Tetragonal PdSn3P4 from first principles

PdSn3P4 was built from PdSi3P4 (I-42m) by replacing Si by Sn.

We optimised the atoms and lattice with plane-wave r2SCAN in VASP, keeping the symmetry. For comparison we relaxed it with the machine-learned potential SevenNet-l3i5.

Computing times, on virtual CPUs of a shared Intel Xeon server
Method | k-points | One run
r2SCAN (VASP) | 10×10×10 | not given
SCAN (VASP) | 10×10×10 | not given
SevenNet-l3i5 | n/a | under 1 s on 1 CPU
PBEsol+DMFT (w2dynamics) | 6×6×6 | 5.6 min on 8 CPUs
One run is the wall time to compute the 8-atom cell from scratch, at fixed geometry with those k-points, plus any analysis of its bands, orbitals and charges, which differs between methods. DMFT's k-points and times are for primitive cells, which can have fewer atoms, and one run covers its bands and all the iterations of its loop.

The formation energy's elemental references include orthorhombic P. The density of states is a broadened average over interpolated bands, and can be 20% or more from the value at the Fermi level itself.

The crystal is tetragonal (I-42m). Its primitive cell in POSCAR format:
PdSn3P4
1.0
-2.8859 2.8859 5.7812
2.8859 -2.8859 5.7812
2.8859 2.8859 -5.7812
Sn P Pd
3 4 1
Direct
0.5 0.5 0
0.25 0.75 0.5
0.75 0.25 0.5
0.1185 0.6497 0
0.3503 0.3503 0.4688
0.6497 0.1185 0
0.8815 0.8815 0.5312
0 0 0

Method | Formation energy (eV/atom) | Volume per atom (Å³) | Bulk modulus (GPa) | Density of states at E_F (states/eV per atom)
r2SCAN | −0.106 | 24.07 | n/a | 0.06
SevenNet-l3i5 | −0.082 | 24.87 | 59 | n/a

It has no band gap in r2SCAN, and the states at the Fermi level are mainly Pd d and P p. Dynamical mean-field theory (PBEsol+DMFT in w2dynamics; U = 5.1 eV and J = 0.7 eV on Pd d; a static U of 2 eV on P p) describes the paramagnet at 600 K. Such results depend on U and J, and some true Mott insulators stay metals. The paramagnet is a Fermi liquid. It has a mass enhancement of 1.0 and no large unscreened d moment.

At 0 K, SevenNet-l3i5 finds no imaginary vibration in a supercell of 64 atoms.